Relaxed structures: VSnS4

A uniaxial stress strained VSnS4 along [1-100]. Positive strain is tensile. The atoms and the rest of the lattice relaxed, so that the only stress is the imposed one.

VSnS4 (P-3m1), spin-polarized, unstable to distortion according to a learned potential, relaxed in LDA (CP2K):
{"group": "P-3m1", "cell": {"a": 3.443, "c": 10.962}, "sites": [["S", "2d", "1/3", "2/3", 0.1197], ["S", "2d", "1/3", "2/3", 0.639], ["Sn", "1b", 0, 0, 0.5], ["V", "1a", 0, 0, 0]]}

VSnS4 (P-3m1), -2% uniaxial strain along [1-100], spin-polarized, relaxed in PBE+D3(BJ) (VASP):
{"group": "C2/m", "cell": {"a": 5.896, "b": 3.493, "c": 11.327, "beta": 90.5}, "sites": [["S", "4i", 0.1667, 0.5, 0.6372], ["S", "4i", 0.1676, 0.5, 0.1186], ["Sn", "2c", 0, 0, 0.5], ["V", "2a", 0, 0, 0]]}

VSnS4 (P-3m1), -2% uniaxial strain along [1-100], spin-polarized, relaxed in LDA (CP2K):
{"group": "C2/m", "cell": {"a": 5.843, "b": 3.458, "c": 11.048, "beta": 90.45}, "sites": [["S", "4i", 0.1667, 0.5, 0.6387], ["S", "4i", 0.1671, 0.5, 0.1199], ["Sn", "2c", 0, 0, 0.5], ["V", "2a", 0, 0, 0]]}

VSnS4 (P-3m1), -1% uniaxial strain along [1-100], spin-polarized, relaxed in PBE+D3(BJ) (VASP):
{"group": "C2/m", "cell": {"a": 5.956, "b": 3.482, "c": 11.298, "beta": 90.24}, "sites": [["S", "4i", 0.1667, 0.5, 0.6372], ["S", "4i", 0.1671, 0.5, 0.1185], ["Sn", "2c", 0, 0, 0.5], ["V", "2a", 0, 0, 0]]}

VSnS4 (P-3m1), -1% uniaxial strain along [1-100], spin-polarized, relaxed in LDA (CP2K):
{"group": "C2/m", "cell": {"a": 5.903, "b": 3.45, "c": 11.005, "beta": 90.21}, "sites": [["S", "4i", 0.1666, 0.5, 0.6389], ["S", "4i", 0.1668, 0.5, 0.1198], ["Sn", "2c", 0, 0, 0.5], ["V", "2a", 0, 0, 0]]}

VSnS4 (P-3m1), +1% uniaxial strain along [1-100], spin-polarized, relaxed in PBE+D3(BJ) (VASP):
{"group": "C2/m", "cell": {"a": 6.076, "b": 3.465, "c": 11.222, "beta": 90.2}, "sites": [["S", "4i", 0.1663, 0.5, 0.8817], ["S", "4i", 0.1667, 0.5, 0.3627], ["Sn", "2c", 0, 0, 0.5], ["V", "2a", 0, 0, 0]]}

VSnS4 (P-3m1), +1% uniaxial strain along [1-100], spin-polarized, relaxed in LDA (CP2K):
{"group": "C2/m", "cell": {"a": 6.022, "b": 3.436, "c": 10.915, "beta": 90.17}, "sites": [["S", "4i", 0.1666, 0.5, 0.8804], ["S", "4i", 0.1667, 0.5, 0.3608], ["Sn", "2c", 0, 0, 0.5], ["V", "2a", 0, 0, 0]]}

VSnS4 (P-3m1), +2% uniaxial strain along [1-100], spin-polarized, relaxed in PBE+D3(BJ) (VASP):
{"group": "C2/m", "cell": {"a": 6.136, "b": 3.459, "c": 11.176, "beta": 90.38}, "sites": [["S", "4i", 0.166, 0.5, 0.8819], ["S", "4i", 0.1667, 0.5, 0.3626], ["Sn", "2c", 0, 0, 0.5], ["V", "2a", 0, 0, 0]]}

VSnS4 (P-3m1), +2% uniaxial strain along [1-100], spin-polarized, relaxed in LDA (CP2K):
{"group": "C2/m", "cell": {"a": 6.082, "b": 3.43, "c": 10.868, "beta": 90.31}, "sites": [["S", "4i", 0.1666, 0.5, 0.8806], ["S", "4i", 0.1668, 0.5, 0.3606], ["Sn", "2c", 0, 0, 0.5], ["V", "2a", 0, 0, 0]]}

VSnS4 (P-3m1), +2% uniaxial strain along [1-100], other dimensions held, spin-polarized, relaxed in PBE+D3(BJ) (VASP):
{"group": "C2/m", "cell": {"a": 6.136, "b": 3.473, "c": 11.264, "beta": 90.0}, "sites": [["S", "4i", 0.1671, 0.5, 0.8829], ["S", "4i", 0.1678, 0.5, 0.3637], ["Sn", "2c", 0, 0, 0.5], ["V", "2a", 0, 0, 0]]}

VSnS4 (P-3m1), +2% uniaxial strain along [1-100], other dimensions held, spin-polarized, relaxed in LDA (CP2K):
{"group": "C2/m", "cell": {"a": 6.082, "b": 3.443, "c": 10.961, "beta": 90.0}, "sites": [["S", "4i", 0.1675, 0.5, 0.8816], ["S", "4i", 0.1677, 0.5, 0.3618], ["Sn", "2c", 0, 0, 0.5], ["V", "2a", 0, 0, 0]]}
